Relaxed structures: GaAsP2

Sheets with different numbers of layers were taken from layered GaAsP2, stacked as in the bulk. Each sheet stands free in vacuum, and its atoms and in-plane lattice relaxed.

A sheet of GaAsP2 (Cm), 1 layer, relaxed in PBE+D3(BJ) (VASP):
12
Lattice="10.6454 -0.0074 0 -0.6273 3.6077 0 0 0 18.0152" pbc="T T F"
P 8.023 1.395 6.479
P 4.618 2.661 7.062
P 0.732 0.127 7.163
As 6.808 3.042 7.738
As 9.802 1.704 8.055
As 4.338 0.754 8.524
Ga 1.906 0.331 9.258
Ga 6.673 3.019 10.374
P 5.557 0.966 10.479
P 1.595 2.136 10.669
Ga 9.945 1.729 10.858
P 8.52 3.34 11.687

A sheet of GaAsP2 (Cm), 2 layers, relaxed in PBE+D3(BJ) (VASP):
24
Lattice="10.7811 0.0076 0 -0.6302 3.6243 0 0 0 23.7102" pbc="T T F"
P 8.1 1.408 6.444
P 0.765 0.133 7.033
P 4.712 2.686 6.999
As 6.924 3.071 7.666
As 9.978 1.735 7.896
As 4.475 0.778 8.441
Ga 2.046 0.356 9.074
Ga 6.762 3.043 10.222
P 5.669 0.986 10.491
Ga 10.077 1.752 10.515
P 1.613 2.147 10.492
P 8.699 3.38 11.402
P 3.882 2.542 12.301
P 1.143 0.199 12.941
P 7.273 1.265 13.053
As 3.348 0.582 13.587
As 5.676 2.854 13.885
As 0.226 1.906 14.386
Ga 8.577 1.491 15.072
Ga 3.147 0.547 16.191
P 1.394 2.109 16.388
P 8.149 3.284 16.52
Ga 5.854 2.885 16.565
P 5.032 0.875 17.469
